Relaxed structures: ZrAl3

Hydrostatic pressure was applied to ZrAl3. The atoms and the lattice relaxed at each pressure.

ZrAl3 (started in I4/mmm), at 5 GPa, relaxed in r2SCAN (VASP):
{"group": "C2/m", "cell": {"a": 5.578, "b": 5.58, "c": 8.925, "beta": 108.19}, "sites": [["Al", "4e", 0.25, 0.25, 0], ["Al", "4h", 0, 0.2498, 0.5], ["Al", "4i", 0.1257, 0.5, 0.2518], ["Zr", "4i", 0.1186, 0, 0.238]]}

ZrAl3 (started in I4/mmm), at 5 GPa, relaxed in PBEsol (VASP):
{"group": "C2/m", "cell": {"a": 5.561, "b": 5.563, "c": 8.907, "beta": 108.18}, "sites": [["Al", "4e", 0.25, 0.25, 0], ["Al", "4h", 0, 0.2498, 0.5], ["Al", "4i", 0.1255, 0.5, 0.2513], ["Zr", "4i", 0.1187, 0, 0.238]]}

ZrAl3 (started in I4/mmm), at 5 GPa, relaxed in LDA (CP2K):
{"group": "C2/m", "cell": {"a": 5.504, "b": 5.506, "c": 8.815, "beta": 108.18}, "sites": [["Al", "4e", 0.25, 0.25, 0], ["Al", "4h", 0, 0.2498, 0.5], ["Al", "4i", 0.1256, 0.5, 0.2516], ["Zr", "4i", 0.1185, 0, 0.2377]]}

ZrAl3 (started in I4/mmm), at 10 GPa, relaxed in r2SCAN (VASP):
{"group": "C2/m", "cell": {"a": 5.514, "b": 5.517, "c": 8.813, "beta": 108.22}, "sites": [["Al", "4e", 0.25, 0.25, 0], ["Al", "4h", 0, 0.2498, 0.5], ["Al", "4i", 0.1261, 0.5, 0.2524], ["Zr", "4i", 0.1187, 0, 0.2381]]}

ZrAl3 (started in I4/mmm), at 10 GPa, relaxed in PBEsol (VASP):
{"group": "C2/m", "cell": {"a": 5.497, "b": 5.499, "c": 8.792, "beta": 108.2}, "sites": [["Al", "4e", 0.25, 0.25, 0], ["Al", "4h", 0, 0.2499, 0.5], ["Al", "4i", 0.1258, 0.5, 0.2519], ["Zr", "4i", 0.1188, 0, 0.2382]]}

ZrAl3 (started in I4/mmm), at 10 GPa, relaxed in LDA (CP2K):
{"group": "C2/m", "cell": {"a": 5.441, "b": 5.444, "c": 8.704, "beta": 108.21}, "sites": [["Al", "4e", 0.25, 0.25, 0], ["Al", "4h", 0, 0.2499, 0.5], ["Al", "4i", 0.126, 0.5, 0.2522], ["Zr", "4i", 0.1186, 0, 0.2379]]}

ZrAl3 (started in I4/mmm), at 15 GPa, relaxed in r2SCAN (VASP):
{"group": "C2/m", "cell": {"a": 5.458, "b": 5.461, "c": 8.714, "beta": 108.24}, "sites": [["Al", "4e", 0.25, 0.25, 0], ["Al", "4h", 0, 0.2499, 0.5], ["Al", "4i", 0.1263, 0.5, 0.2529], ["Zr", "4i", 0.1188, 0, 0.2383]]}

ZrAl3 (started in I4/mmm), at 15 GPa, relaxed in PBEsol (VASP):
{"group": "C2/m", "cell": {"a": 5.44, "b": 5.443, "c": 8.693, "beta": 108.23}, "sites": [["Al", "4e", 0.25, 0.25, 0], ["Al", "4h", 0, 0.2499, 0.5], ["Al", "4i", 0.1261, 0.5, 0.2524], ["Zr", "4i", 0.1189, 0, 0.2384]]}

ZrAl3 (started in I4/mmm), at 15 GPa, relaxed in LDA (CP2K):
{"group": "C2/m", "cell": {"a": 5.387, "b": 5.389, "c": 8.607, "beta": 108.23}, "sites": [["Al", "4e", 0.25, 0.25, 0], ["Al", "4h", 0, 0.2499, 0.5], ["Al", "4i", 0.1262, 0.5, 0.2527], ["Zr", "4i", 0.1187, 0, 0.238]]}
